Relaxed structures: Pt4Pd3Ni

One point defect at a time was put into Pt4Pd3Ni: Ni-on-Pd antisite (next to 2 Ni, 2 Pd and 8 Pt); Pd-on-Pt antisite (next to 1 Ni, 7 Pd and 4 Pt); Pt vacancy (next to 3 Ni, 5 Pd and 4 Pt). The perfect cell has 32 atoms. Its lattice was held, and the atoms relaxed.

Pt4Pd3Ni (C2/m), spin-polarized, relaxed in r2SCAN:
{"group": "C2/m", "cell": {"a": 8.743, "b": 3.87, "c": 7.773, "beta": 116.67}, "sites": [["Ni", "2a", 0, 0, 0], ["Pd", "2c", 0, 0, 0.5], ["Pd", "4i", 0.0016, 0.5, 0.2448], ["Pt", "4i", 0.2471, 0, 0.3682], ["Pt", "4i", 0.2484, 0.5, 0.1212]]}

Pt4Pd3Ni (C2/m), spin-polarized, relaxed in PBEsol:
{"group": "C2/m", "cell": {"a": 8.621, "b": 3.85, "c": 7.716, "beta": 116.61}, "sites": [["Ni", "2a", 0, 0, 0], ["Pd", "2c", 0, 0, 0.5], ["Pd", "4i", 0.002, 0.5, 0.2443], ["Pt", "4i", 0.2486, 0, 0.3696], ["Pt", "4i", 0.2492, 0.5, 0.1206]]}

A neutral Ni-on-Pd antisite (next to 2 Ni, 2 Pd and 8 Pt) in Pt4Pd3Ni (C2/m), 32-atom cell, spin-polarized, relaxed in r2SCAN:
32
Lattice="0 7.7401 0 3.4883 -3.87 -6.9462 -8.743 0 0.0012" pbc="T T T"
Ni -5.256 0 -6.936
Pt -3.492 -1.926 -6.104
Pt 0.837 0 -6.119
Pt -3.492 1.926 -6.104
Pt 0.871 3.87 -6.128
Pd -6.1 -1.936 -5.258
Pd -6.1 1.936 -5.258
Pd -1.721 3.87 -5.257
Pd -1.731 0 -5.216
Pt -0.012 -1.947 -4.38
Pt -4.386 0 -4.38
Pt -0.012 1.947 -4.38
Pt -4.371 3.87 -4.357
Pd 1.737 0 -3.471
Pd -2.638 1.96 -3.458
Pd -6.997 3.87 -3.473
Pd -2.638 5.78 -3.458
Pt -0.888 0 -2.571
Pt -5.219 1.961 -2.551
Pt -5.219 5.779 -2.551
Pt -0.91 3.87 -2.535
Pd -3.539 0 -1.71
Pd 0.841 1.957 -1.691
Ni -3.52 3.87 -1.699
Pd 0.841 5.783 -1.691
Pt -6.157 0 -0.853
Pt -1.794 1.962 -0.857
Pt -1.794 5.778 -0.857
Pt -5.997 3.87 -0.833
Ni -8.736 0 -0.009
Ni -4.359 1.947 -0.013
Ni -4.359 5.793 -0.013

A neutral Ni-on-Pd antisite (next to 2 Ni, 2 Pd and 8 Pt) in Pt4Pd3Ni (C2/m), 32-atom cell, spin-polarized, relaxed in PBEsol:
32
Lattice="0 7.7004 0 3.4472 -3.8502 -6.9028 -8.6209 0 0.0108" pbc="T T T"
Ni -5.168 0 -6.885
Pt -3.437 -1.923 -6.059
Pt 0.83 0 -6.106
Pt -3.437 1.923 -6.059
Pt 0.874 3.85 -6.08
Pd -6.004 -1.919 -5.21
Pd -1.702 0 -5.186
Pd -6.004 1.919 -5.21
Pd -1.685 3.85 -5.222
Pt -0.001 -1.926 -4.35
Pt -0.001 1.926 -4.35
Pt -4.308 0 -4.327
Pt -4.302 3.85 -4.32
Pd 1.721 0 -3.452
Pd 1.719 3.85 -3.455
Pd -2.596 1.952 -3.428
Pd -2.596 5.749 -3.428
Pt -0.873 0 -2.538
Pt -5.152 1.955 -2.53
Pt -0.893 3.85 -2.54
Pt -5.152 5.746 -2.53
Pd -3.484 0 -1.684
Pd 0.828 1.938 -1.683
Ni -3.48 3.85 -1.684
Pd 0.828 5.763 -1.683
Pt -6.038 0 -0.835
Pt -1.759 1.952 -0.842
Pt -5.981 3.85 -0.827
Pt -1.759 5.748 -0.842
Ni -8.617 0 0.009
Ni -4.299 1.951 -0.015
Ni -4.299 5.749 -0.015

A neutral Pd-on-Pt antisite (next to 1 Ni, 7 Pd and 4 Pt) in Pt4Pd3Ni (C2/m), 32-atom cell, spin-polarized, relaxed in r2SCAN:
32
Lattice="0 7.7401 0 3.4883 -3.87 -6.9462 -8.743 0 0.0012" pbc="T T T"
Ni -0.88 -1.942 -6.941
Ni -0.88 1.942 -6.941
Pt -3.505 -1.932 -6.101
Pt 0.839 0 -6.118
Pt -3.505 1.932 -6.101
Pt 0.922 3.87 -6.102
Pd -1.729 0 -5.253
Pd -6.089 -1.929 -5.246
Pd -6.089 1.929 -5.246
Pd -1.715 3.87 -5.239
Pt -0.002 -1.939 -4.394
Pt -4.38 0 -4.392
Pt -0.002 1.939 -4.394
Pd -4.371 3.87 -4.357
Pd -2.63 -1.926 -3.473
Pd -6.996 0 -3.475
Pd -2.63 1.926 -3.473
Pd -6.997 3.87 -3.469
Pt -0.878 0 -2.583
Pt -0.886 3.87 -2.563
Pt -5.254 1.925 -2.547
Pt -5.254 5.815 -2.547
Pd -3.538 0 -1.689
Pd 0.835 1.934 -1.699
Pd -3.531 3.87 -1.711
Pd 0.835 5.806 -1.699
Pt -6.119 3.87 -0.854
Pt -6.143 0 -0.815
Pt -1.75 1.937 -0.846
Pt -1.75 5.804 -0.846
Ni -8.738 0 -0.001
Ni -0.006 3.87 -0.003

A neutral Pd-on-Pt antisite (next to 1 Ni, 7 Pd and 4 Pt) in Pt4Pd3Ni (C2/m), 32-atom cell, spin-polarized, relaxed in PBEsol:
32
Lattice="0 7.7004 0 3.4472 -3.8502 -6.9028 -8.6209 0 0.0108" pbc="T T T"
Ni -0.861 -1.925 -6.895
Ni 3.445 0 -6.901
Ni -0.861 1.925 -6.895
Pt -3.439 -1.922 -6.065
Pt 0.864 0 -6.066
Pt -3.439 1.922 -6.065
Pt 0.884 3.85 -6.064
Pd -5.993 -1.924 -5.204
Pd -1.689 0 -5.21
Pd -5.993 1.924 -5.204
Pd -1.688 3.85 -5.212
Pt 0.006 -1.928 -4.35
Pt -4.305 0 -4.343
Pt 0.006 1.928 -4.35
Pd -4.302 3.85 -4.342
Pd -2.59 -1.921 -3.447
Pd -6.896 0 -3.441
Pd -2.59 1.921 -3.447
Pd -6.894 3.85 -3.441
Pt -0.88 3.85 -2.553
Pt -0.864 0 -2.549
Pt -5.181 1.921 -2.539
Pt -5.181 5.779 -2.539
Pd -3.486 0 -1.677
Pd 0.822 1.929 -1.688
Pd -3.488 3.85 -1.684
Pd 0.822 5.771 -1.688
Pt -6.051 0 -0.815
Pt -1.734 1.927 -0.83
Pt -6.038 3.85 -0.834
Pt -1.734 5.773 -0.83
Ni -0.002 0 -0.009

A neutral Pt vacancy (next to 3 Ni, 5 Pd and 4 Pt) in Pt4Pd3Ni (C2/m), 32-atom cell, spin-polarized, relaxed in r2SCAN:
31
Lattice="0 7.7401 0 3.4883 -3.87 -6.9462 -8.743 0 0.0012" pbc="T T T"
Pt -3.502 -1.921 -6.113
Pt 0.826 0 -6.114
Pt -3.502 1.921 -6.113
Pt 0.925 3.87 -6.106
Pd -1.757 0 -5.39
Pd -6.093 -1.934 -5.245
Pd -6.093 1.934 -5.245
Pd -1.713 3.87 -5.242
Pt -0.006 -1.926 -4.383
Pt -4.362 0 -4.426
Pt -0.006 1.926 -4.383
Pt -4.384 3.87 -4.317
Pd -2.631 -1.927 -3.48
Pd -6.985 0 -3.46
Pd -2.631 1.927 -3.48
Pd -6.977 3.87 -3.423
Pt -0.888 0 -2.587
Pt -0.847 3.87 -2.557
Pt -5.26 1.955 -2.523
Pt -5.26 5.785 -2.523
Pd -3.545 0 -1.687
Pd -7.858 1.967 -1.676
Pd -3.606 3.87 -1.67
Pd -7.858 5.773 -1.676
Pt -1.741 1.954 -0.858
Pt -1.741 5.786 -0.858
Pt -6.15 0 -0.822
Ni -8.735 0 -0.01
Ni -4.398 1.92 -0.01
Ni -8.718 3.87 0
Ni -4.398 5.82 -0.01

A neutral Pt vacancy (next to 3 Ni, 5 Pd and 4 Pt) in Pt4Pd3Ni (C2/m), 32-atom cell, spin-polarized, relaxed in PBEsol:
31
Lattice="0 7.7004 0 3.4472 -3.8502 -6.9028 -8.6209 0 0.0108" pbc="T T T"
Ni -5.156 0 -6.886
Pt -3.424 -1.89 -6.091
Pt 0.856 0 -6.062
Pt -3.424 1.89 -6.091
Pt 0.892 3.85 -6.065
Pd -1.707 0 -5.329
Pd -5.991 -1.93 -5.202
Pd -5.991 1.93 -5.202
Pd -1.695 3.85 -5.219
Pt -4.289 0 -4.375
Pt 0 -1.92 -4.342
Pt 0 1.92 -4.342
Pt -4.314 3.85 -4.305
Pd -2.595 -1.924 -3.453
Pd -2.595 1.924 -3.453
Pd -6.89 0 -3.424
Pd -6.878 3.85 -3.393
Pt -0.873 0 -2.552
Pt -0.857 3.85 -2.552
Pt -5.191 1.946 -2.513
Pt -5.191 5.755 -2.513
Pd -3.492 0 -1.682
Pd -7.759 1.968 -1.655
Pd -7.759 5.732 -1.655
Pd -3.577 3.85 -1.633
Pt -6.055 0 -0.823
Pt -1.729 1.942 -0.84
Pt -1.729 5.758 -0.84
Ni -8.601 0 -0.001
Ni -4.325 1.909 -0.005
Ni -4.325 5.791 -0.005
